Relaxed structures: Na2In2SiS6

One point defect at a time was put into Na2In2SiS6: Na vacancy (5-fold site); In-on-Na antisite (5-fold site); S interstitial. The perfect cell has 44 atoms. Its lattice was held, and the atoms relaxed.

A neutral Na vacancy (5-fold site) in Na2In2SiS6 (Cc), 44-atom cell, spin-polarized, relaxed in HSE06:
43
Lattice="0 7.9507 0 12.0589 0 -0.0238 -2.205 -3.9754 -11.751" pbc="T T T"
In 8.185 0.298 -11.726
In 2.155 -3.596 -11.638
S 0.18 -2.232 -10.904
Na 0.525 0.629 -10.745
S 6.625 2.077 -10.705
S 8.28 -1.653 -10.268
S 2.629 2.354 -10.307
Na 5.584 -2.272 -9.783
Si 0.306 -2.27 -8.782
Si 6.252 1.77 -8.622
S 8.362 1.787 -8.281
S 2.342 -2.253 -8.164
In 9.158 -0.68 -8.192
S -0.441 -0.374 -8.093
S 5.188 0.07 -8.051
In 2.946 3.264 -8.082
S -0.819 4.048 -8.085
S 5.473 3.557 -7.813
S 8.231 -1.647 -6.145
Na 1.846 -0.539 -5.958
S 2.109 2.265 -6.022
Na 7.79 3.548 -5.901
In 0.05 3.606 -5.802
In 6.137 -0.405 -5.738
S 10.201 2.224 -5.041
S 4.285 6.107 -4.974
S 6.417 1.634 -4.418
S 0.313 5.647 -4.444
Na 3.823 2.305 -3.782
Na 9.779 6.329 -3.827
Si 10.428 2.297 -2.933
Si 4.479 6.234 -2.851
In 1.146 4.711 -2.351
S 0.414 2.29 -2.337
S 6.518 6.245 -2.275
S 3.352 -0.064 -2.152
In 7.126 0.719 -2.226
S 9.328 3.96 -2.184
S 9.639 0.51 -2.061
S 3.602 4.447 -2.024
S 6.237 1.889 -0.299
S 0.35 5.638 -0.217
Na 12.028 0.495 -0.097

A neutral Na vacancy (5-fold site) in Na2In2SiS6 (Cc), 44-atom cell, spin-polarized, relaxed in PBEsol:
43
Lattice="0 7.9064 0 11.9186 0 -0.0368 -2.1663 -3.9532 -11.5903" pbc="T T T"
In 7.87 0.408 -11.564
In 2.167 -3.531 -11.495
S 0.184 -2.187 -10.779
S 6.056 2.002 -10.748
Na 0.443 0.695 -10.497
S 8.132 -1.607 -10.19
S 2.714 2.347 -10.183
Na 5.478 -2.193 -9.621
Si 0.347 -2.278 -8.653
Si 6.209 1.789 -8.616
S 8.31 1.791 -8.237
S 2.407 -2.213 -8.084
In 9.019 -0.63 -8.12
S -0.707 3.912 -8.029
S -0.417 -0.41 -7.907
S 5.079 0.129 -7.944
In 3.03 3.273 -7.924
S 5.514 3.598 -7.715
S 8.138 -1.697 -6.098
Na 1.893 -0.548 -5.852
S 2.179 2.224 -5.904
Na 7.818 3.442 -5.891
In 6.07 -0.423 -5.693
In 0.092 3.521 -5.706
S 10.149 2.05 -5.022
S 4.267 5.964 -4.898
S 6.383 1.612 -4.376
S 0.33 5.596 -4.402
Na 9.682 6.332 -3.826
Na 3.85 2.378 -3.67
Si 10.342 2.24 -2.908
Si 4.424 6.188 -2.776
S 0.479 2.252 -2.313
S 9.187 3.916 -2.274
In 1.08 4.692 -2.259
In 7.088 0.714 -2.189
S 6.479 6.19 -2.201
S 3.294 -0.035 -2.148
S 9.577 0.466 -1.971
S 3.542 4.446 -1.858
S 6.161 1.975 -0.336
S 0.221 5.64 -0.162
Na 11.856 0.52 -0.066

A neutral Na vacancy (5-fold site) in Na2In2SiS6 (Cc), 44-atom cell, spin-polarized, relaxed in r2SCAN:
43
Lattice="0 7.9021 0 12.0289 0 -0.0448 -2.1788 -3.951 -11.6909" pbc="T T T"
In 8.013 0.37 -11.676
In 2.195 -3.53 -11.596
S 0.198 -2.201 -10.86
S 6.217 1.996 -10.807
Na 0.485 0.664 -10.648
S 8.235 -1.622 -10.257
S 2.703 2.343 -10.263
Na 5.557 -2.19 -9.702
Si 0.342 -2.254 -8.734
Si 6.274 1.787 -8.668
S 8.368 1.793 -8.287
In 9.13 -0.639 -8.182
S 2.392 -2.213 -8.147
S -0.749 3.975 -8.072
S -0.417 -0.372 -8.022
S 5.167 0.12 -8.01
In 3.044 3.266 -8.009
S 5.544 3.588 -7.8
S 8.227 -1.68 -6.147
S 2.18 2.237 -5.974
Na 1.889 -0.547 -5.917
Na 7.865 3.449 -5.939
In 0.088 3.542 -5.766
In 6.141 -0.419 -5.732
S 10.243 2.089 -5.057
S 4.305 5.999 -4.94
S 6.434 1.621 -4.403
S 0.327 5.607 -4.427
Na 9.762 6.288 -3.855
Na 3.864 2.346 -3.737
Si 10.436 2.231 -2.944
Si 4.469 6.181 -2.816
S 0.453 2.251 -2.327
S 9.295 3.901 -2.271
In 1.103 4.692 -2.294
S 3.351 -0.042 -2.164
In 7.152 0.718 -2.21
S 6.517 6.187 -2.242
S 9.654 0.457 -2.03
S 3.571 4.431 -1.931
S 6.243 1.94 -0.315
S 0.25 5.627 -0.176
Na 11.97 0.523 -0.092

A neutral In-on-Na antisite (5-fold site) in Na2In2SiS6 (Cc), 44-atom cell, relaxed in HSE06:
44
Lattice="0 7.9507 0 12.0589 0 -0.0238 -2.205 -3.9754 -11.751" pbc="T T T"
In 2.01 -3.658 -11.667
In 3.889 0.493 -11.693
In 8.125 0.476 -11.682
S 0.169 -2.167 -10.93
S 6.391 2.078 -10.886
S 8.366 -1.543 -10.306
S 2.227 2.35 -10.173
Na 5.81 -2.372 -9.748
Na -0.385 1.709 -9.681
Si 0.35 -2.254 -8.82
Si 6.433 1.776 -8.788
S 2.393 -2.221 -8.226
S 5.307 0.079 -8.185
In 9.115 -0.683 -8.13
S 8.452 1.742 -8.129
In 3.071 3.32 -8.077
S -0.778 4.062 -8.076
S -0.457 -0.459 -7.958
S 5.565 3.521 -7.882
S 8.194 -1.743 -6.134
S 2.159 2.259 -6.073
Na 1.808 -0.53 -6.005
In 6.147 -0.399 -5.859
Na 7.837 3.437 -5.916
In 0.119 3.607 -5.783
S 4.235 6.155 -5.107
S 10.276 2.215 -5.041
S 6.412 1.581 -4.421
S 0.393 5.625 -4.413
Na 9.849 6.276 -3.892
Na 3.8 2.219 -3.844
Si 4.46 6.186 -3.001
Si 10.482 2.291 -2.936
S 6.526 6.11 -2.488
In 7.2 0.572 -2.324
S 0.469 2.278 -2.336
In 1.178 4.691 -2.281
S 3.357 -0.125 -2.224
S 9.378 3.945 -2.187
S 9.698 0.47 -2.113
S 3.653 4.397 -2.14
S 0.323 5.761 -0.256
S 6.374 1.414 -0.209
Na 11.975 0.59 -0.125

A neutral In-on-Na antisite (5-fold site) in Na2In2SiS6 (Cc), 44-atom cell, relaxed in PBEsol:
44
Lattice="0 7.9064 0 11.9186 0 -0.0368 -2.1663 -3.9532 -11.5903" pbc="T T T"
In 8.013 0.5 -11.552
In 1.954 -3.623 -11.537
In 3.94 0.542 -11.515
S 0.142 -2.086 -10.817
S 6.327 2.173 -10.782
S 8.239 -1.53 -10.194
S 2.23 2.318 -10.08
Na 5.686 -2.339 -9.634
Na -0.36 1.664 -9.538
Si 0.362 -2.225 -8.708
Si 6.371 1.805 -8.684
S 2.422 -2.194 -8.149
S 5.197 0.11 -8.125
In 9.021 -0.676 -8.033
S 8.401 1.754 -8.043
In 3.054 3.297 -7.976
S -0.788 4.035 -8.002
S -0.42 -0.446 -7.782
S 5.532 3.543 -7.735
S 8.103 -1.751 -6.049
S 2.146 2.214 -5.988
Na 1.851 -0.549 -5.903
In 6.047 -0.418 -5.811
Na 7.768 3.419 -5.815
In 0.102 3.556 -5.713
S 4.206 5.99 -5.062
S 10.149 2.107 -5.014
S 6.32 1.567 -4.393
S 0.407 5.583 -4.367
Na 3.747 2.226 -3.759
Na 9.756 6.285 -3.842
Si 10.371 2.254 -2.907
Si 4.426 6.102 -2.949
S 6.5 6.049 -2.426
In 7.112 0.569 -2.296
S 0.509 2.237 -2.306
S 3.265 -0.161 -2.246
S 9.238 3.925 -2.215
In 1.196 4.65 -2.238
S 9.599 0.453 -2.02
S 3.661 4.335 -2
S 6.228 1.517 -0.252
S 0.321 5.748 -0.243
Na 11.825 0.58 -0.094

A neutral In-on-Na antisite (5-fold site) in Na2In2SiS6 (Cc), 44-atom cell, relaxed in r2SCAN:
44
Lattice="0 7.9021 0 12.0289 0 -0.0448 -2.1788 -3.951 -11.6909" pbc="T T T"
In 8.109 0.494 -11.651
In 1.99 -3.632 -11.634
In 3.948 0.514 -11.61
S 0.167 -2.105 -10.897
S 6.401 2.144 -10.861
S 8.336 -1.534 -10.274
S 2.23 2.316 -10.144
Na 5.767 -2.314 -9.71
Na -0.382 1.708 -9.621
Si 0.37 -2.209 -8.787
Si 6.44 1.812 -8.763
S 2.421 -2.187 -8.217
S 5.286 0.117 -8.178
In 9.116 -0.674 -8.104
S 8.462 1.759 -8.112
In 3.09 3.298 -8.05
S -0.773 4.056 -8.057
S -0.427 -0.425 -7.889
S 5.579 3.547 -7.832
S 8.192 -1.738 -6.109
Na 1.843 -0.545 -5.973
S 2.174 2.229 -6.048
In 6.126 -0.408 -5.854
Na 7.835 3.413 -5.882
In 0.119 3.565 -5.762
S 4.245 6.039 -5.103
S 10.258 2.14 -5.05
S 6.389 1.577 -4.414
S 0.406 5.591 -4.396
Na 9.839 6.239 -3.884
Na 3.781 2.189 -3.817
Si 4.462 6.1 -2.992
Si 10.469 2.245 -2.943
S 6.528 6.041 -2.47
S 3.323 -0.162 -2.254
In 7.188 0.562 -2.32
S 0.488 2.235 -2.328
In 1.2 4.653 -2.263
S 9.348 3.907 -2.221
S 9.686 0.439 -2.084
S 3.672 4.325 -2.088
S 6.329 1.422 -0.226
S 0.33 5.737 -0.249
Na 11.929 0.59 -0.123

A neutral S interstitial in Na2In2SiS6 (Cc), 44-atom cell, relaxed in HSE06:
45
Lattice="0 7.9507 0 12.0589 0 -0.0238 -2.205 -3.9754 -11.751" pbc="T T T"
In 2.071 -3.538 -11.686
Na 9.753 -3.354 -11.69
In 7.969 0.505 -11.722
S 0.238 -2.029 -10.883
S 6.141 1.921 -10.879
S 8.091 -1.557 -10.466
S 2.312 2.401 -10.281
Na -0.145 1.142 -10.059
Na 5.583 -2.297 -9.702
Si 0.493 -2.172 -8.805
Si 6.334 1.62 -8.784
S 9.694 4.282 -8.626
S 2.49 -2.286 -8.158
In 9.055 -1.121 -8.205
S 5.044 0.083 -8.081
S 8.304 1.354 -8.112
In 3.152 3.208 -8.111
S -0.421 3.91 -8.126
S -0.489 -0.554 -7.87
S 5.61 3.47 -7.919
S 2.216 2.227 -6.066
Na 7.947 3.377 -6.119
S 8.057 -1.782 -6.037
Na 1.85 -0.545 -5.957
In 6.102 -0.342 -5.833
In 0.202 3.538 -5.597
S 10.315 2.161 -5.059
S 4.212 6.192 -4.998
S 6.409 1.677 -4.445
S 0.371 5.645 -4.386
Na 9.79 6.358 -3.92
Na 3.854 2.399 -3.807
Si 10.444 2.322 -2.938
Si 4.404 6.318 -2.903
In 7.167 0.769 -2.299
S 0.436 2.323 -2.328
S 9.331 4.003 -2.293
S 6.44 6.315 -2.301
S 3.286 0.022 -2.181
In 1.107 4.744 -2.218
S 9.646 0.524 -2.095
S 3.594 4.53 -2.015
S 6.274 1.815 -0.268
S 0.201 5.778 -0.212
Na 6.008 4.602 -0.111

A neutral S interstitial in Na2In2SiS6 (Cc), 44-atom cell, relaxed in PBEsol:
45
Lattice="0 7.9064 0 11.9186 0 -0.0368 -2.1663 -3.9532 -11.5903" pbc="T T T"
Na 9.662 -3.323 -11.573
In 7.847 0.513 -11.596
In 2.031 -3.519 -11.54
S 0.214 -1.974 -10.771
S 6.061 1.998 -10.779
S 7.967 -1.567 -10.37
S 2.272 2.37 -10.149
Na -0.226 1.249 -9.779
Na 5.49 -2.278 -9.543
Si 0.51 -2.149 -8.696
Si 6.289 1.65 -8.689
S 9.57 4.259 -8.556
S 2.524 -2.257 -8.073
In 8.95 -1.117 -8.119
S 8.279 1.362 -8.05
S 4.957 0.123 -8.01
In 3.148 3.187 -8.001
S -0.401 3.862 -8.035
S 5.599 3.487 -7.769
S -0.465 -0.559 -7.696
S 7.953 -1.789 -5.961
S 2.224 2.189 -5.967
Na 7.897 3.357 -6.028
Na 1.854 -0.542 -5.871
In 6.003 -0.347 -5.767
In 0.21 3.498 -5.502
S 10.198 2.065 -5.045
S 4.158 6.067 -4.971
S 6.344 1.679 -4.407
S 0.376 5.624 -4.328
Na 9.683 6.348 -3.88
Na 3.818 2.399 -3.722
Si 10.334 2.282 -2.923
Si 4.369 6.249 -2.875
In 7.101 0.752 -2.272
S 0.483 2.298 -2.327
S 9.183 3.966 -2.326
S 6.417 6.251 -2.291
S 3.214 0.001 -2.196
In 1.113 4.723 -2.163
S 9.57 0.494 -2.021
S 3.587 4.479 -1.921
S 6.192 1.815 -0.265
S 0.18 5.769 -0.185
Na 5.935 4.568 -0.087

A neutral S interstitial in Na2In2SiS6 (Cc), 44-atom cell, relaxed in r2SCAN:
45
Lattice="0 7.9021 0 12.0289 0 -0.0448 -2.1788 -3.951 -11.6909" pbc="T T T"
Na 9.739 -3.316 -11.668
In 7.948 0.523 -11.697
In 2.069 -3.51 -11.643
S 6.146 1.983 -10.853
S 0.238 -1.982 -10.846
S 8.04 -1.553 -10.452
S 2.32 2.374 -10.237
Na -0.168 1.21 -9.924
Na 5.544 -2.264 -9.645
Si 0.514 -2.141 -8.77
Si 6.345 1.65 -8.761
S 9.678 4.246 -8.634
In 9.036 -1.127 -8.192
S 2.515 -2.259 -8.137
S 5.025 0.121 -8.076
S 8.314 1.347 -8.094
In 3.182 3.18 -8.07
S -0.403 3.871 -8.106
S 5.64 3.49 -7.859
S -0.473 -0.549 -7.795
Na 7.96 3.346 -6.094
S 8.043 -1.783 -6.013
S 2.241 2.195 -6.027
Na 1.865 -0.553 -5.931
In 6.079 -0.347 -5.823
In 0.214 3.5 -5.567
S 10.302 2.092 -5.071
S 4.209 6.093 -4.999
S 6.4 1.68 -4.44
S 0.381 5.618 -4.363
Na 9.779 6.324 -3.923
Na 3.851 2.38 -3.778
Si 10.429 2.28 -2.948
Si 4.408 6.245 -2.903
In 7.165 0.759 -2.297
S 0.455 2.291 -2.322
S 9.296 3.965 -2.333
S 6.448 6.251 -2.311
S 3.269 0.001 -2.206
In 1.125 4.718 -2.19
S 9.642 0.491 -2.075
S 3.609 4.471 -1.975
S 6.256 1.815 -0.275
S 0.202 5.76 -0.194
Na 5.998 4.58 -0.105
